Orthorhombic Sc5Si2Te2 from first principles

The starting structure is a calculated one from the Alexandria database (agm005563741).

The geometry is from r2SCAN (our DFT code, 500 eV cutoff) under symmetry constraints. Single-point runs followed with the hybrid HSE06 (our DFT code). Values from PBEsol (our DFT code) and the machine-learned potential PET-OMat-S follow a separate relaxation.

Computing times, on virtual CPUs of a shared AMD EPYC server
Method | k-points | One run
r2SCAN (our DFT code) | 5×5×5 | 67 s on 2 CPUs
r2SCAN (VASP) | 5×5×5 | not given
PBEsol (our DFT code) | 5×5×5 | 80 s on 1 CPU
r2SCAN+SOC (our DFT code) | 5×5×5 | 84 s on 4 CPUs
HSE06 (our DFT code) | 5×5×5 | 50 s on 12 CPUs
HSE12 (our DFT code) | 5×5×5 | 2.4 min on 12 CPUs
PET-OMat-S | n/a | under 1 s on 1 CPU
One run is the wall time to compute the 18-atom cell from scratch, at fixed geometry with those k-points, plus any analysis of its bands, orbitals and charges, which differs between methods.

HSE06 tends to make a metal's bands too wide and its moments too large, so a GGA is often nearer to measurement. The density of states is a broadened average over interpolated bands, and can be 20% or more from the value at the Fermi level itself.

Property | Method and value
Formation energy (eV/atom) | r2SCAN gives −1.079, PBEsol gives −1.042, PET-OMat-S gives −0.974
Volume per atom (Å³) | r2SCAN gives 21.37, PBEsol gives 20.58, PET-OMat-S gives 21.49
Bulk modulus (GPa) | PBEsol gives 83, PET-OMat-S gives 70
Density of states within 0.4 eV of E_F (states/eV per atom) | r2SCAN gives 0.80, HSE06 gives 0.65, PBEsol gives 0.82
Shear modulus (GPa) | PBEsol gives 51, PET-OMat-S gives 44
Debye temperature from elasticity (K) | PBEsol gives 393, PET-OMat-S gives 369
Highest phonon at Γ (cm⁻¹) | PBEsol gives 318, PET-OMat-S gives 307

It has no band gap in r2SCAN, and the states at the Fermi level are mainly Sc d. It has none in HSE06 or HSE12 either.

At 0 K, PBEsol finds no imaginary vibration at the zone centre.

Orthorhombic, Cmce (No. 64), with a = 14.348 Å, b = 7.316 Å, c = 7.331 Å
Si 8f (0, 0.369, 0.130)
Sc 4a (0, 0, 0), 16g (0.1220, 0.164, 0.334)
Te 8d (0.2058, 0, 0)